Relaxed structures: Mo3Ir

In Mo3Ir, one Mo atom in 24 was replaced by La, Ce or Er. All runs used one cell of 32 atoms, in which the atoms and the lattice relaxed.

La substituting for Mo in Mo3Ir (Pm-3n), 1 in 24, relaxed in r2SCAN:
{"group": "I-4m2", "cell": {"a": 10.022, "c": 10.01}, "sites": [["Ir", "8i", 0, 0.2424, 0.8814], ["Ir", "8i", 0, 0.2561, 0.3738], ["La", "2d", 0, 0.5, 0.75], ["Mo", "2a", 0, 0, 0], ["Mo", "2b", 0, 0, 0.5], ["Mo", "2c", 0, 0.5, 0.25], ["Mo", "4e", 0, 0, 0.2498], ["Mo", "4f", 0, 0.5, 0.0064], ["Mo", "16j", 0.1251, 0.2482, 0.1268], ["Mo", "16j", 0.127, 0.2398, 0.6208]]}

La substituting for Mo in Mo3Ir (Pm-3n), 1 in 24, relaxed in PBEsol:
{"group": "I-4m2", "cell": {"a": 9.964, "c": 9.946}, "sites": [["Ir", "8i", 0, 0.2416, 0.8802], ["Ir", "8i", 0, 0.2532, 0.3736], ["La", "2d", 0, 0.5, 0.75], ["Mo", "2a", 0, 0, 0], ["Mo", "2b", 0, 0, 0.5], ["Mo", "2c", 0, 0.5, 0.25], ["Mo", "4e", 0, 0, 0.2497], ["Mo", "4f", 0, 0.5, 0.0061], ["Mo", "16j", 0.125, 0.2503, 0.1258], ["Mo", "16j", 0.1264, 0.2416, 0.6214]]}

Ce substituting for Mo in Mo3Ir (Pm-3n), 1 in 24, relaxed in r2SCAN:
{"group": "I-4m2", "cell": {"a": 10.014, "c": 9.966}, "sites": [["Ce", "2d", 0, 0.5, 0.75], ["Ir", "8i", 0, 0.2471, 0.8786], ["Ir", "8i", 0, 0.2588, 0.3742], ["Mo", "2a", 0, 0, 0], ["Mo", "2b", 0, 0, 0.5], ["Mo", "2c", 0, 0.5, 0.25], ["Mo", "4e", 0, 0, 0.2502], ["Mo", "4f", 0, 0.5, 0.5002], ["Mo", "16j", 0.1249, 0.2461, 0.1264], ["Mo", "16j", 0.1268, 0.2396, 0.6213]]}

Ce substituting for Mo in Mo3Ir (Pm-3n), 1 in 24, relaxed in PBEsol:
{"group": "I-4m2", "cell": {"a": 9.955, "c": 9.909}, "sites": [["Ce", "2d", 0, 0.5, 0.75], ["Ir", "8i", 0, 0.2459, 0.8778], ["Ir", "8i", 0, 0.2563, 0.3741], ["Mo", "2a", 0, 0, 0], ["Mo", "2b", 0, 0, 0.5], ["Mo", "2c", 0, 0.5, 0.25], ["Mo", "4e", 0, 0, 0.2502], ["Mo", "4f", 0, 0.5, 0.5003], ["Mo", "16j", 0.1248, 0.2479, 0.1257], ["Mo", "16j", 0.1263, 0.241, 0.6216]]}
